Crystal record: Pt3S2Se4 (P3m1)

The starting structure is that of PtSe2 (P-3m1), with 1/3 of the Se replaced by S in one ordered arrangement.

Method
PBE+D3(BJ): plane-wave DFT, gave the structure
r2SCAN+D3(BJ)-ATM: meta-GGA DFT, relaxed for itself

Computing times, on virtual CPUs of a shared Intel Xeon (Granite Rapids) server
Method | k-points | One run
PBE+D3(BJ) | 10×10×2 | 97 s on 1 CPU
r2SCAN+D3(BJ)-ATM | 10×10×2 | 43 s on 1 CPU
One run is the wall time to compute the 9-atom cell from scratch, at fixed geometry with those k-points, plus any analysis of its bands, orbitals and charges, which differs between methods.

The density of states is a broadened average over interpolated bands, and can be 20% or more from the value at the Fermi level itself. The orbitals' densities at the program's own Fermi level add up to more than the PBE+D3(BJ) density of states. Two such values in three are over 10% too low, and some by half. Spin-orbit coupling is left out of the properties listed below, though the crystal holds Pt. The formation energy's elemental references include the S8 molecule. The k-mesh alone can make changes of about 3% in the density of states, so its trend here is hardly resolved.

Structure
The crystal is trigonal (P3m1). Its primitive cell in JSON:
{"lattice_angstrom": [[-1.8543, 3.2118, 0.0], [-1.8543, -3.2118, 0.0], [0.0, 0.0, 14.261]], "species": ["S", "S", "Se", "Se", "Se", "Se", "Pt", "Pt", "Pt"], "fractional": [[0.0, 0.0, 0.243], [0.0, 0.0, 0.9165], [0.6667, 0.3333, 0.0888], [0.0, 0.0, 0.5789], [0.6667, 0.3333, 0.4159], [0.6667, 0.3333, 0.7629], [0.3333, 0.6667, 0.9982], [0.3333, 0.6667, 0.325], [0.3333, 0.6667, 0.6708]]}

Properties
Method | Band gap (eV) | Formation energy (eV/atom) | Volume per atom (Å³) | Density of states at E_F (states/eV per atom)
PBE+D3(BJ) | 0.00 | −0.401 | 18.87 | 0.19
r2SCAN+D3(BJ)-ATM | 0.25 | −0.469 | 20.65 | n/a

It has no band gap in PBE+D3(BJ), and the states at the Fermi level are mainly Se p and Pt d. The tight-binding model GFN1-xTB has no result, as its cell changes shape by over a third as it relaxes.